Relaxed structures: ZnCdTaN3

In ZnCdTaN3, every Ta atom was replaced by V, Nb or Sb. Each began in the structure of ZnCdTaN3, and the atoms and the lattice relaxed within its symmetry.

ZnCdTaN3 (Cm), relaxed in r2SCAN (VASP):
{"group": "Cm", "cell": {"a": 5.929, "b": 10.161, "c": 11.19, "beta": 90.35}, "sites": [["Cd", "4b", 0.1511, 0.1697, 0.7539], ["Cd", "4b", 0.3378, 0.335, 0.4901], ["N", "2a", 0.1398, 0.5, 0.5857], ["N", "2a", 0.1458, 0.5, 0.0719], ["N", "2a", 0.353, 0, 0.8378], ["N", "2a", 0.3623, 0, 0.3171], ["N", "4b", 0.17, 0.1581, 0.06], ["N", "4b", 0.1886, 0.1493, 0.5564], ["N", "4b", 0.3082, 0.3502, 0.8285], ["N", "4b", 0.3362, 0.3418, 0.2896], ["Ta", "2a", 0.1563, 0.5, 0.7656], ["Ta", "2a", 0.1726, 0.5, 0.247], ["Ta", "2a", 0.328, 0, 0.0123], ["Ta", "2a", 0.3461, 0, 0.4989], ["Zn", "4b", 0.1682, 0.1716, 0.2425], ["Zn", "4b", 0.338, 0.3262, 0.0082]]}

ZnCdTaN3 (Cm), relaxed in PBEsol (VASP):
{"group": "Cm", "cell": {"a": 5.884, "b": 10.079, "c": 11.172, "beta": 90.36}, "sites": [["Cd", "4b", 0.1499, 0.1697, 0.753], ["Cd", "4b", 0.3362, 0.3354, 0.489], ["N", "2a", 0.1408, 0.5, 0.5855], ["N", "2a", 0.1493, 0.5, 0.0719], ["N", "2a", 0.3499, 0, 0.8379], ["N", "2a", 0.3601, 0, 0.3166], ["N", "4b", 0.1694, 0.1588, 0.0606], ["N", "4b", 0.1868, 0.1502, 0.5569], ["N", "4b", 0.3079, 0.3494, 0.8292], ["N", "4b", 0.3389, 0.3411, 0.2901], ["Ta", "2a", 0.1547, 0.5, 0.7651], ["Ta", "2a", 0.1731, 0.5, 0.2473], ["Ta", "2a", 0.3291, 0, 0.0125], ["Ta", "2a", 0.346, 0, 0.4983], ["Zn", "4b", 0.1716, 0.1706, 0.2426], ["Zn", "4b", 0.3378, 0.3266, 0.0083]]}

ZnCdVN3 (Cm), relaxed in PBEsol (VASP):
{"group": "Cm", "cell": {"a": 5.702, "b": 9.786, "c": 10.845, "beta": 90.38}, "sites": [["Cd", "4b", 0.1543, 0.166, 0.7529], ["Cd", "4b", 0.3281, 0.3403, 0.4882], ["N", "2a", 0.1266, 0.5, 0.5933], ["N", "2a", 0.14, 0.5, 0.0777], ["N", "2a", 0.3632, 0, 0.8446], ["N", "2a", 0.3706, 0, 0.3234], ["N", "4b", 0.1801, 0.1514, 0.0567], ["N", "4b", 0.1937, 0.1432, 0.5515], ["N", "4b", 0.2995, 0.3565, 0.8258], ["N", "4b", 0.3296, 0.3485, 0.2848], ["V", "2a", 0.1513, 0.5, 0.7672], ["V", "2a", 0.1673, 0.5, 0.2476], ["V", "2a", 0.3353, 0, 0.0128], ["V", "2a", 0.3496, 0, 0.5006], ["Zn", "4b", 0.178, 0.1635, 0.2436], ["Zn", "4b", 0.3348, 0.3321, 0.0103]]}

ZnCdNbN3 (Cm), relaxed in PBEsol (VASP):
{"group": "Cm", "cell": {"a": 5.88, "b": 10.059, "c": 11.143, "beta": 90.37}, "sites": [["Cd", "4b", 0.1653, 0.1639, 0.5109], ["Cd", "4b", 0.3492, 0.3309, 0.2466], ["N", "2a", 0.1413, 0.5, 0.6849], ["N", "2a", 0.1507, 0.5, 0.1618], ["N", "2a", 0.3486, 0, 0.9288], ["N", "2a", 0.3593, 0, 0.4147], ["N", "4b", 0.1609, 0.1588, 0.7103], ["N", "4b", 0.1922, 0.1504, 0.1709], ["N", "4b", 0.3132, 0.3502, 0.4435], ["N", "4b", 0.3306, 0.3413, 0.9396], ["Nb", "2a", 0.1554, 0.5, 0.502], ["Nb", "2a", 0.1716, 0.5, 0.9868], ["Nb", "2a", 0.3258, 0, 0.753], ["Nb", "2a", 0.3445, 0, 0.2344], ["Zn", "4b", 0.1634, 0.1724, 0.9908], ["Zn", "4b", 0.3266, 0.3308, 0.7569]]}

ZnCdSbN3 (Cm), relaxed in PBEsol (VASP):
{"group": "Cm", "cell": {"a": 5.958, "b": 10.327, "c": 11.171, "beta": 90.27}, "sites": [["Cd", "4b", 0.1564, 0.1695, 0.7537], ["Cd", "4b", 0.3403, 0.3345, 0.4926], ["N", "2a", 0.1484, 0.5, 0.5817], ["N", "2a", 0.1518, 0.5, 0.0659], ["N", "2a", 0.3495, 0, 0.8304], ["N", "2a", 0.3503, 0, 0.3142], ["N", "4b", 0.1671, 0.1638, 0.0618], ["N", "4b", 0.186, 0.1566, 0.5576], ["N", "4b", 0.3165, 0.3434, 0.8277], ["N", "4b", 0.3337, 0.3359, 0.2931], ["Sb", "2a", 0.1671, 0.5, 0.7668], ["Sb", "2a", 0.1766, 0.5, 0.2481], ["Sb", "2a", 0.3204, 0, 0.0111], ["Sb", "2a", 0.338, 0, 0.5018], ["Zn", "4b", 0.1635, 0.1719, 0.2439], ["Zn", "4b", 0.3353, 0.328, 0.007]]}

ZnCdVN3 (Cm), held on the lattice of ZnCdTaN3, relaxed in r2SCAN (VASP):
{"group": "Cm", "cell": {"a": 5.929, "b": 10.161, "c": 11.191, "beta": 90.36}, "sites": [["Cd", "4b", 0.1588, 0.1651, 0.7554], ["Cd", "4b", 0.3317, 0.3386, 0.491], ["N", "2a", 0.1214, 0.5, 0.5943], ["N", "2a", 0.1285, 0.5, 0.08], ["N", "2a", 0.3734, 0, 0.8458], ["N", "2a", 0.3799, 0, 0.327], ["N", "4b", 0.1831, 0.1488, 0.055], ["N", "4b", 0.1969, 0.1406, 0.5507], ["N", "4b", 0.3, 0.359, 0.822], ["N", "4b", 0.3224, 0.3515, 0.2853], ["V", "2a", 0.1536, 0.5, 0.7671], ["V", "2a", 0.1639, 0.5, 0.2488], ["V", "2a", 0.3356, 0, 0.0123], ["V", "2a", 0.3493, 0, 0.503], ["Zn", "4b", 0.1691, 0.1674, 0.2412], ["Zn", "4b", 0.3352, 0.3324, 0.0076]]}

ZnCdVN3 (Cm), held on the lattice of ZnCdTaN3, relaxed in PBEsol (VASP):
{"group": "Cm", "cell": {"a": 5.884, "b": 10.079, "c": 11.172, "beta": 90.36}, "sites": [["Cd", "4b", 0.159, 0.1652, 0.7545], ["Cd", "4b", 0.3311, 0.3389, 0.4902], ["N", "2a", 0.1224, 0.5, 0.594], ["N", "2a", 0.1311, 0.5, 0.0801], ["N", "2a", 0.3724, 0, 0.846], ["N", "2a", 0.3764, 0, 0.3264], ["N", "4b", 0.1824, 0.1493, 0.0556], ["N", "4b", 0.1962, 0.1412, 0.5512], ["N", "4b", 0.3008, 0.3585, 0.8225], ["N", "4b", 0.3229, 0.351, 0.2858], ["V", "2a", 0.1533, 0.5, 0.7665], ["V", "2a", 0.1633, 0.5, 0.2487], ["V", "2a", 0.3362, 0, 0.0124], ["V", "2a", 0.3497, 0, 0.5022], ["Zn", "4b", 0.1703, 0.1661, 0.2417], ["Zn", "4b", 0.3348, 0.3324, 0.0078]]}
